Computed properties of Rb2PI5 (I4mm)

Rb2PI5 was modelled from Rb2PBr5 (I4mm) by replacing Br by I.

We optimised the atoms and lattice with plane-wave HSE06 in our DFT code, keeping the symmetry. For comparison we relaxed it with r2SCAN (our DFT code) and the machine-learned potential PET-OMat-S.

Computing times, on virtual CPUs of a shared AMD EPYC server
Method | k-points | One run
HSE06 (our DFT code) | 5×5×5 | 3.2 min on 8 CPUs
r2SCAN (our DFT code) | 5×5×5 | 1.7 min on 1 CPU
r2SCAN+D3(BJ) (GPAW) | 5×5×5 | not given
rMGGAC (VASP) | 5×5×5 | not given
HISS (our DFT code) | 3×3×3 | 75 s on 2 CPUs
PET-OMat-S | n/a | under 1 s on 1 CPU
One run is the wall time to compute the 8-atom cell from scratch, at fixed geometry with those k-points, plus any analysis of its bands, orbitals and charges, which differs between methods. Semilocal runs correct the energies, forces and stresses of HISS (our DFT code) for a coarse k-mesh, and a single run's time leaves them out.

Spin-orbit coupling is left out of the properties listed below, though the crystal holds I. The formation energy's elemental references include the I2 molecule and orthorhombic P.

Band gap (eV): HSE06 gives 2.53, r2SCAN gives 2.03
Formation energy (eV/atom): HSE06 gives −0.909, r2SCAN gives −1.026, PET-OMat-S gives −0.892
Volume per atom (Å³): HSE06 gives 46.25, r2SCAN gives 45.56, PET-OMat-S gives 47.55
Harmonic-mean electron mass (m_e): r2SCAN gives 0.537

In HSE06 the gap is indirect. PBEsol+D3(BJ) in the program GPAW disagrees on the volume per atom, giving 39.55 Å³. Local-orbital BLYP+D3(BJ) in the program SIESTA disagrees on the formation energy, giving −1.357 eV/atom.

At 0 K, HSE06 finds no imaginary vibration at the zone centre, though PBEsol in our DFT code finds a vibration that is very soft or unstable.

The crystal is tetragonal (I4mm). Its primitive cell in JSON:
{"lattice_angstrom": [[-4.2674, 4.2674, 5.0793], [4.2674, -4.2674, 5.0793], [4.2674, 4.2674, -5.0793]], "species": ["P", "I", "I", "I", "I", "I", "Rb", "Rb"], "fractional": [[0.7704, 0.7704, 0.0], [0.0126, 0.0126, 0.0], [0.9785, 0.517, 0.0], [0.9785, 0.9785, 0.4615], [0.517, 0.9785, 0.0], [0.517, 0.517, 0.5385], [0.4987, 0.9987, 0.5], [0.9987, 0.4987, 0.5]]}